Computed properties of VCrIr3Fe3 (P-6m2)

This crystal was derived from Cr2Ir3Co3 (P-6m2) by replacing 50% of the Cr by V in an ordered pattern, then replacing Co by Fe.

Structure relaxed by r2SCAN in our DFT code. Relaxed separately: the machine-learned potential MACE-MPA-0.

Computing times, on virtual CPUs of a shared AMD EPYC server
Method | k-points | One run
r2SCAN (our DFT code) | 9×9×9 | 2.9 min on 1 CPU
LAK (VASP) | 9×9×9 | not given
MACE-MPA-0 | n/a | under 1 s on 1 CPU
PBEsol+DMFT (w2dynamics) | 10×10×10 | not given
One run is the wall time to compute the 8-atom cell from scratch, at fixed geometry with those k-points, plus any analysis of its bands, orbitals and charges, which differs between methods. DMFT's k-points and times are for primitive cells, which can have fewer atoms, and one run covers its bands and all the iterations of its loop.

r2SCAN tends to overstate a metal's moments. Bulk VCrIr3Fe3 was computed with parallel spins. At its relaxed geometry under PBEsol, the lower of two antiparallel starts ends within 15 meV per magnetic atom, so the true order is left open. That test may not hold for r2SCAN, which finds much larger moments.

data_VCrIr3Fe3
_symmetry_space_group_name_H-M 'P-6m2'
_symmetry_Int_Tables_number 187
_cell_length_a 5.359
_cell_length_b 5.359
_cell_length_c 4.26
_cell_angle_alpha 90
_cell_angle_beta 90
_cell_angle_gamma 120
loop_
_atom_site_label
_atom_site_fract_x
_atom_site_fract_y
_atom_site_fract_z
V1 0.6667 0.3333 0
Cr1 0 0 0.5
Fe1 0.1671 0.3341 0
Ir1 0.0035 0.5018 0.5

At 0 K, r2SCAN finds no imaginary vibration at the zone centre.

Property | Method and value
Formation energy (eV/atom) | MACE-MPA-0 gives −0.170
Volume per atom (Å³) | MACE-MPA-0 gives 12.93
Bulk modulus (GPa) | MACE-MPA-0 gives 183

The hybrid HISS in our DFT code has no result, as its electronic state failed the program's own checks. The hybrid HSE06 in our DFT code has no result, as its electronic state failed the program's own checks. Dynamical mean-field theory (PBEsol+DMFT in w2dynamics; U = 4.5 eV and J = 0.7 eV on Cr d; U = 6.6 eV and J = 0.82 eV on Fe d; U = 4.9 eV and J = 0.64 eV on V d) describes the paramagnet at 600 K. Such results depend on U and J. The paramagnet is a metal whose quasiparticles are damped, so its mass enhancement is rough. It has a mass enhancement of 1.9 and unscreened d moments of up to 1.0 μB.